Crystal record: In7NSb6 (R3m)

In7NSb6 was derived from In7NP6 (R3m; itself made from InP by substitution) by replacing P by Sb.

Structure relaxed by r2SCAN in our DFT code. Also run on that structure: the hybrid HSE06 (our DFT code). Relaxed separately: PBEsol (our DFT code) and the machine-learned potential SevenNet-l3i5.

Computing times, on virtual CPUs of a shared AMD EPYC server
Method | k-points | One run
r2SCAN (our DFT code) | 7×7×7 | 3.6 min on 2 CPUs
r2SCAN (VASP) | 7×7×7 | not given
PBEsol (our DFT code) | 7×7×7 | 2.3 min on 2 CPUs
MS-B86bl (VASP) | 7×7×7 | not given
HSE06 (our DFT code) | 7×7×7 | 4 min on 16 CPUs
SevenNet-l3i5 | n/a | under 1 s on 1 CPU
One run is the wall time to compute the 14-atom cell from scratch, at fixed geometry with those k-points, plus any analysis of its bands, orbitals and charges, which differs between methods.

A machine-learned potential finds that this structure, once disturbed, distorts and gains at least 62 meV per atom. HSE06 tends to make a metal's bands too wide and its moments too large, so a GGA is often nearer to measurement. The density of states is a broadened average over interpolated bands, and can be 20% or more from the value at the Fermi level itself.

The crystal is trigonal (R3m). Its primitive cell in POSCAR format:
In7NSb6
1.0
2.2524 3.9013 0
-2.2524 3.9013 0
0 -2.6009 25.7826
N Sb In
1 6 7
Direct
0.1076 0.1076 0.3227
0.9656 0.9656 0.8967
0.2491 0.2491 0.7473
0.5326 0.5326 0.5978
0.8162 0.8162 0.4485
0.3984 0.3984 0.1952
0.6821 0.6821 0.0462
0.0022 0.0022 0.0065
0.2856 0.2856 0.8569
0.5691 0.5691 0.7072
0.8524 0.8524 0.5572
0.1352 0.1352 0.4056
0.4354 0.4354 0.3061
0.7187 0.7187 0.1562

At 0 K, PBEsol finds it unstable, with imaginary vibration at the zone centre (down to 34i cm⁻¹).

Formation energy (eV/atom): r2SCAN gives −0.040, PBEsol gives 0.103, SevenNet-l3i5 gives 0.053
Volume per atom (Å³): r2SCAN gives 32.37, PBEsol gives 31.81, SevenNet-l3i5 gives 33.38
Density of states within 0.4 eV of E_F (states/eV per atom): r2SCAN gives 0.13, HSE06 gives 0.09, PBEsol gives 0.15
Highest phonon at Γ (cm⁻¹): PBEsol gives 495, SevenNet-l3i5 gives 511

It has no band gap in r2SCAN. It has none in HSE06 either.